Computed properties of In3BiTe (P21/m)

The starting structure is a calculated one from the Alexandria database (agm005743769).

The geometry is from PBEsol (GPAW, 550 eV cutoff) under symmetry constraints. Values from the machine-learned potential PET-MAD-S 1.6 follow a separate relaxation.

Computing times, on virtual CPUs of a shared Intel Xeon server
Method | k-points | One run
PBEsol (GPAW) | 4×6×3 | 6.8 min on 4 CPUs
r2SCAN (VASP) | 4×6×3 | not given
TASK (VASP) | 4×6×3 | not given
HSE06 (VASP) | 2×4×2 | not given
PET-MAD-S 1.6 | n/a | under 1 s on 1 CPU
One run is the wall time to compute the 10-atom cell from scratch, at fixed geometry with those k-points, plus any analysis of its bands, orbitals and charges, which differs between methods. Semilocal runs correct the energies, forces and stresses of HSE06 (VASP) for a coarse k-mesh, and a single run's time leaves them out.

Property | Method and value
Formation energy (eV/atom) | PBEsol gives −0.053, PET-MAD-S 1.6 gives −0.123
Volume per atom (Å³) | PBEsol gives 29.88, PET-MAD-S 1.6 gives 33.75
Bulk modulus (GPa) | PBEsol gives 23, PET-MAD-S 1.6 gives 11
Shear modulus (GPa) | PBEsol gives 11, PET-MAD-S 1.6 gives 10
Debye temperature from elasticity (K) | PBEsol gives 131, PET-MAD-S 1.6 gives 121
Highest TO phonon at Γ (cm⁻¹) | PBEsol gives 128, PET-MAD-S 1.6 gives 136

It has no band gap in PBEsol. It has none in HSE06 either.

At 0 K, PBEsol finds no imaginary vibration at the zone centre.

data_In3BiTe
_symmetry_space_group_name_H-M 'P21/m'
_symmetry_Int_Tables_number 11
_cell_length_a 7.12
_cell_length_b 4.598
_cell_length_c 9.663
_cell_angle_alpha 90
_cell_angle_beta 109.19
_cell_angle_gamma 90
loop_
_atom_site_label
_atom_site_fract_x
_atom_site_fract_y
_atom_site_fract_z
In1 0.0244 0.75 0.3974
In2 0.3717 0.25 0.3883
In3 0.3053 0.25 0.0302
Te1 0.9613 0.25 0.1663
Bi1 0.4452 0.25 0.7275